Relaxed structures: MoN

A uniaxial stress strained MoN along [0001]. Positive strain is tensile. The atoms and the rest of the lattice relaxed, so that the only stress is the imposed one.

MoN (P63/mmc), relaxed in vdW-DF3-opt1 (Quantum ESPRESSO):
{"group": "P6_3/mmc", "cell": {"a": 2.842, "c": 11.352}, "sites": [["Mo", "2a", 0, 0, 0], ["Mo", "2b", 0, 0, 0.25], ["N", "4f", "1/3", "2/3", 0.1292]]}

MoN (P63/mmc), relaxed in HSE12s (our DFT code):
{"group": "P6_3/mmc", "cell": {"a": 2.815, "c": 11.279}, "sites": [["Mo", "2a", 0, 0, 0], ["Mo", "2b", 0, 0, 0.25], ["N", "4f", "1/3", "2/3", 0.1309]]}

MoN (P63/mmc), relaxed in LDA (SIESTA):
{"group": "P6_3/mmc", "cell": {"a": 2.825, "c": 11.266}, "sites": [["Mo", "2a", 0, 0, 0], ["Mo", "2b", 0, 0, 0.25], ["N", "4f", "1/3", "2/3", 0.1289]]}

MoN (P63/mmc), -0.5% uniaxial strain along [0001], relaxed in r2SCAN (our DFT code):
{"group": "P6_3/mmc", "cell": {"a": 2.85, "c": 11.334}, "sites": [["Mo", "2a", 0, 0, 0], ["Mo", "2b", 0, 0, 0.25], ["N", "4f", "1/3", "2/3", 0.1299]]}

MoN (P63/mmc), -0.5% uniaxial strain along [0001], relaxed in PBEsol (our DFT code):
{"group": "P6_3/mmc", "cell": {"a": 2.835, "c": 11.246}, "sites": [["Mo", "2a", 0, 0, 0], ["Mo", "2b", 0, 0, 0.25], ["N", "4f", "1/3", "2/3", 0.129]]}

MoN (P63/mmc), -0.5% uniaxial strain along [0001], relaxed in rev-vdW-DF2 (Quantum ESPRESSO):
{"group": "P6_3/mmc", "cell": {"a": 2.852, "c": 11.322}, "sites": [["Mo", "2a", 0, 0, 0], ["Mo", "2b", 0, 0, 0.25], ["N", "4f", "1/3", "2/3", 0.1291]]}

MoN (P63/mmc), -0.5% uniaxial strain along [0001], relaxed in r2SCAN+D3(BJ) (our DFT code):
{"group": "P6_3/mmc", "cell": {"a": 2.839, "c": 11.304}, "sites": [["Mo", "2a", 0, 0, 0], ["Mo", "2b", 0, 0, 0.25], ["N", "4f", "1/3", "2/3", 0.1298]]}

MoN (P63/mmc), -0.5% uniaxial strain along [0001], relaxed in HSE06 (our DFT code):
{"group": "P6_3/mmc", "cell": {"a": 2.828, "c": 11.256}, "sites": [["Mo", "2a", 0, 0, 0], ["Mo", "2b", 0, 0, 0.25], ["N", "4f", "1/3", "2/3", 0.1305]]}

MoN (P63/mmc), -0.5% uniaxial strain along [0001], relaxed in HSE12s (our DFT code):
{"group": "P6_3/mmc", "cell": {"a": 2.819, "c": 11.223}, "sites": [["Mo", "2a", 0, 0, 0], ["Mo", "2b", 0, 0, 0.25], ["N", "4f", "1/3", "2/3", 0.1307]]}

MoN (P63/mmc), +0.5% uniaxial strain along [0001], relaxed in r2SCAN (our DFT code):
{"group": "P6_3/mmc", "cell": {"a": 2.842, "c": 11.448}, "sites": [["Mo", "2a", 0, 0, 0], ["Mo", "2b", 0, 0, 0.25], ["N", "4f", "1/3", "2/3", 0.1302]]}

MoN (P63/mmc), +0.5% uniaxial strain along [0001], relaxed in PBEsol (our DFT code):
{"group": "P6_3/mmc", "cell": {"a": 2.828, "c": 11.359}, "sites": [["Mo", "2a", 0, 0, 0], ["Mo", "2b", 0, 0, 0.25], ["N", "4f", "1/3", "2/3", 0.1292]]}

MoN (P63/mmc), +0.5% uniaxial strain along [0001], relaxed in rev-vdW-DF2 (Quantum ESPRESSO):
{"group": "P6_3/mmc", "cell": {"a": 2.844, "c": 11.435}, "sites": [["Mo", "2a", 0, 0, 0], ["Mo", "2b", 0, 0, 0.25], ["N", "4f", "1/3", "2/3", 0.1293]]}

MoN (P63/mmc), +0.5% uniaxial strain along [0001], relaxed in r2SCAN+D3(BJ) (our DFT code):
{"group": "P6_3/mmc", "cell": {"a": 2.832, "c": 11.417}, "sites": [["Mo", "2a", 0, 0, 0], ["Mo", "2b", 0, 0, 0.25], ["N", "4f", "1/3", "2/3", 0.1301]]}

MoN (P63/mmc), +0.5% uniaxial strain along [0001], relaxed in HSE06 (our DFT code):
{"group": "P6_3/mmc", "cell": {"a": 2.821, "c": 11.369}, "sites": [["Mo", "2a", 0, 0, 0], ["Mo", "2b", 0, 0, 0.25], ["N", "4f", "1/3", "2/3", 0.1308]]}

MoN (P63/mmc), +0.5% uniaxial strain along [0001], relaxed in HSE12s (our DFT code):
{"group": "P6_3/mmc", "cell": {"a": 2.812, "c": 11.336}, "sites": [["Mo", "2a", 0, 0, 0], ["Mo", "2b", 0, 0, 0.25], ["N", "4f", "1/3", "2/3", 0.1311]]}

MoN (P63/mmc), +1% uniaxial strain along [0001], relaxed in r2SCAN (our DFT code):
{"group": "P6_3/mmc", "cell": {"a": 2.839, "c": 11.505}, "sites": [["Mo", "2a", 0, 0, 0], ["Mo", "2b", 0, 0, 0.25], ["N", "4f", "1/3", "2/3", 0.1303]]}

MoN (P63/mmc), +1% uniaxial strain along [0001], relaxed in PBEsol (our DFT code):
{"group": "P6_3/mmc", "cell": {"a": 2.824, "c": 11.416}, "sites": [["Mo", "2a", 0, 0, 0], ["Mo", "2b", 0, 0, 0.25], ["N", "4f", "1/3", "2/3", 0.1293]]}

MoN (P63/mmc), +1% uniaxial strain along [0001], relaxed in rev-vdW-DF2 (Quantum ESPRESSO):
{"group": "P6_3/mmc", "cell": {"a": 2.841, "c": 11.492}, "sites": [["Mo", "2a", 0, 0, 0], ["Mo", "2b", 0, 0, 0.25], ["N", "4f", "1/3", "2/3", 0.1294]]}

MoN (P63/mmc), +1% uniaxial strain along [0001], relaxed in vdW-DF3-opt1 (Quantum ESPRESSO):
{"group": "P6_3/mmc", "cell": {"a": 2.834, "c": 11.465}, "sites": [["Mo", "2a", 0, 0, 0], ["Mo", "2b", 0, 0, 0.25], ["N", "4f", "1/3", "2/3", 0.1294]]}

MoN (P63/mmc), +1% uniaxial strain along [0001], relaxed in r2SCAN+D3(BJ) (our DFT code):
{"group": "P6_3/mmc", "cell": {"a": 2.828, "c": 11.474}, "sites": [["Mo", "2a", 0, 0, 0], ["Mo", "2b", 0, 0, 0.25], ["N", "4f", "1/3", "2/3", 0.1302]]}

MoN (P63/mmc), +1% uniaxial strain along [0001], relaxed in HSE06 (our DFT code):
{"group": "P6_3/mmc", "cell": {"a": 2.817, "c": 11.425}, "sites": [["Mo", "2a", 0, 0, 0], ["Mo", "2b", 0, 0, 0.25], ["N", "4f", "1/3", "2/3", 0.131]]}

MoN (P63/mmc), +1% uniaxial strain along [0001], relaxed in HSE12s (our DFT code):
{"group": "P6_3/mmc", "cell": {"a": 2.809, "c": 11.392}, "sites": [["Mo", "2a", 0, 0, 0], ["Mo", "2b", 0, 0, 0.25], ["N", "4f", "1/3", "2/3", 0.1313]]}

MoN (P63/mmc), +1% uniaxial strain along [0001], relaxed in LDA (SIESTA):
{"group": "P6_3/mmc", "cell": {"a": 2.817, "c": 11.379}, "sites": [["Mo", "2a", 0, 0, 0], ["Mo", "2b", 0, 0, 0.25], ["N", "4f", "1/3", "2/3", 0.1291]]}

MoN (P63/mmc), +1% uniaxial strain along [0001], other dimensions held, relaxed in r2SCAN (our DFT code):
{"group": "P6_3/mmc", "cell": {"a": 2.846, "c": 11.505}, "sites": [["Mo", "2a", 0, 0, 0], ["Mo", "2b", 0, 0, 0.25], ["N", "4f", "1/3", "2/3", 0.1304]]}

MoN (P63/mmc), +1% uniaxial strain along [0001], other dimensions held, relaxed in PBEsol (our DFT code):
{"group": "P6_3/mmc", "cell": {"a": 2.831, "c": 11.416}, "sites": [["Mo", "2a", 0, 0, 0], ["Mo", "2b", 0, 0, 0.25], ["N", "4f", "1/3", "2/3", 0.1293]]}

MoN (P63/mmc), +1% uniaxial strain along [0001], other dimensions held, relaxed in rev-vdW-DF2 (Quantum ESPRESSO):
{"group": "P6_3/mmc", "cell": {"a": 2.848, "c": 11.492}, "sites": [["Mo", "2a", 0, 0, 0], ["Mo", "2b", 0, 0, 0.25], ["N", "4f", "1/3", "2/3", 0.1295]]}

MoN (P63/mmc), +1% uniaxial strain along [0001], other dimensions held, relaxed in r2SCAN+D3(BJ) (our DFT code):
{"group": "P6_3/mmc", "cell": {"a": 2.836, "c": 11.474}, "sites": [["Mo", "2a", 0, 0, 0], ["Mo", "2b", 0, 0, 0.25], ["N", "4f", "1/3", "2/3", 0.1302]]}

MoN (P63/mmc), +1% uniaxial strain along [0001], other dimensions held, relaxed in HSE06 (our DFT code):
{"group": "P6_3/mmc", "cell": {"a": 2.824, "c": 11.425}, "sites": [["Mo", "2a", 0, 0, 0], ["Mo", "2b", 0, 0, 0.25], ["N", "4f", "1/3", "2/3", 0.131]]}

MoN (P63/mmc), +1% uniaxial strain along [0001], other dimensions held, relaxed in HSE12s (our DFT code):
{"group": "P6_3/mmc", "cell": {"a": 2.815, "c": 11.392}, "sites": [["Mo", "2a", 0, 0, 0], ["Mo", "2b", 0, 0, 0.25], ["N", "4f", "1/3", "2/3", 0.1313]]}
